Magnetic moments of PrCr3B3 (P63/mmc)

The starting structure is that of HoAl3C3 (P63/mmc), with Ho replaced by Pr, Al replaced by Cr, and C replaced by B.

Method
VASP relaxed the atoms and the lattice in PBE, with PBE PAW potentials (B, Cr_pv, Pr_3), a 520 eV cutoff, Gaussian smearing of 0.1 eV and 9×9×2 k-points along the computed cell's own vectors. The spins are collinear and spin–orbit coupling is left out, so no moment has an orbital part. An atom's moment is the part within a sphere round it, so the atoms' moments needn't add up to the cell's. In a test, such moments on V to Ni lay typically 0.2 to 0.4 μB from measured ordered moments. In a test, a search of spin orders like the one below ended with antiparallel spins for three in four known antiferromagnets, and with parallel ones for seven in eight ferromagnets.

Computing times, on virtual CPUs of a shared Intel Xeon server
Method | k-points | Work | Runs | Total CPU time
PBE (VASP) | 9×9×2 | 1 cell of 14 atoms, relaxed | 5 | 6.1 h
A total includes any relaxation, mostly from another method's geometry, and further runs for band edges, spin states, other properties or references, whose cells and meshes can differ.

The 4f electrons of Pr are frozen in the core, as in Pr³⁺, so no computed moment includes theirs. By Hund's rules the free ion has 3.2 μB, from spin and orbit together, and a crystal's field can lower that. The PBE formation energy is against the pure elements, each relaxed by the same method, and has no fitted corrections. In a test on known compounds, such values lay typically 0.05 eV per atom from measured enthalpies, and over 0.18 in one case of ten.

Structure
The crystal is hexagonal (P63/mmc). Its 14-atom cell in POSCAR format:
PrCr3B3
1.0
3.527 0 0
-1.7635 3.0545 0
0 0 17.4052
B Cr Pr
6 6 2
Direct
0.6667 0.3333 0.1206
0.3333 0.6667 0.25
0.6667 0.3333 0.3794
0.3333 0.6667 0.6206
0.6667 0.3333 0.75
0.3333 0.6667 0.8794
0.3333 0.6667 0.1398
0.6667 0.3333 0.25
0.3333 0.6667 0.3602
0.6667 0.3333 0.6398
0.3333 0.6667 0.75
0.6667 0.3333 0.8602
0 0 0
0 0 0.5

Spin moments in μB, without the 4f electrons of Pr, in the same order of atoms:
PBE: 0.00 −0.02 0.00 0.00 −0.02 0.00 −0.10 0.59 −0.10 −0.10 0.59 −0.10 −0.01 −0.01

Results
Property | Method and value
Net spin moment of the 14-atom cell, without the 4f electrons of Pr | PBE gives 0.75 μB
Formation energy | PBE gives 0.192 eV/atom
Volume | PBE gives 13.39 Å³ per atom

In PBE the state given has parallel spins, and no gap or one of under 0.1 eV. Its spins started with sizes of 3 μB on Cr. The crystal was first relaxed from a start with parallel spins, and two other patterns of signs were then tried at that geometry. The first state is the one given. The nearest other had antiparallel spins that cancel, and lay within 1 meV per atom of Cr of it, above or below. So small a difference leaves the true order open. The relaxation kept the symmetry of the atoms and their starting spins. Any distortions of under 0.02 Å were then averaged out.

As the formation energy is positive, the crystal is unstable against its elements in this method.